Computed properties of KNaZn2Sb2 (P-3m1)

KNaZn2Sb2 was derived from KNaZn2P2 (P-3m1) by replacing P by Sb.

How was it computed?
r2SCAN: meta-GGA DFT (VASP), gave the structure
HSE06: hybrid DFT (VASP), at the r2SCAN geometry

Computing times, on virtual CPUs of a shared Intel Xeon server
Method | k-points | One run
r2SCAN (VASP) | 7×7×3 | not given
r2SCAN+D3(BJ) (GPAW) | 7×7×3 | 13 min on 2 CPUs
MN15-L (VASP) | 7×7×3 | not given
PBE0-1/3 (VASP) | 4×4×2 | not given
HSE06 (VASP) | 4×4×2 | not given
One run is the wall time to compute the 6-atom cell from scratch, at fixed geometry with those k-points, plus any analysis of its bands, orbitals and charges, which differs between methods.

Spin-orbit coupling is left out of the gap, though the crystal holds Sb. A mobility here is the drift mobility that phonons alone allow, with no impurities, defects or alloy disorder; a Hall mobility can be 0.6 to 2 times that. It is from the Boltzmann equation at the r2SCAN geometry, with bands fitted to a separate HSE06 run and spin–orbit coupling added. The phonons and couplings are PBEsol's, as the program for them takes no meta-GGA. The phonons are adjusted to match the speeds of sound and zone-centre vibrations of r2SCAN (VASP), and PBEsol's permittivity is lowered by a rule tuned to measured ones. In tests with r2SCAN the mobility was 0.7 to 1.2 times the highest measured one for the purest crystals (Si, Ge, GaAs and InP). Across 33 crystals this ratio was typically 1.3, as it was with PBEsol, and between 0.8 and 5 in four cases out of five. A change of under about 10% can be numerical.

Where are the atoms?
data_KNaZn2Sb2
_symmetry_space_group_name_H-M 'P-3m1'
_symmetry_Int_Tables_number 164
_cell_length_a 4.5
_cell_length_b 4.5
_cell_length_c 9.713
_cell_angle_alpha 90
_cell_angle_beta 90
_cell_angle_gamma 120
loop_
_atom_site_label
_atom_site_fract_x
_atom_site_fract_y
_atom_site_fract_z
Na1 0 0 0.5
Sb1 0.6667 0.3333 0.2695
K1 0 0 0
Zn1 0.3333 0.6667 0.286

What does the calculation predict?
Property | Method and value
Band gap (eV) | r2SCAN gives 1.05, HSE06 gives 1.46
Formation energy (eV/atom) | r2SCAN gives −0.467
Volume per atom (Å³) | r2SCAN gives 28.39
Hole mobility at 300 K (mean over directions), in cm²/(V s) | r2SCAN gives 393

In r2SCAN the valence edge is mainly Sb p and Zn p; the conduction edge is mainly Zn s and Sb s. PBE0-1/3 typically makes a semiconductor's gap 1.1 eV too wide. The hybrid PBE0-1/3 in the program VASP disagrees on the band gap, giving 2.62 eV. Local-orbital LDA in the program SIESTA disagrees on the band gap, giving 0.40 eV.

What is known of its stability?
At 0 K, r2SCAN finds no imaginary vibration at the zone centre.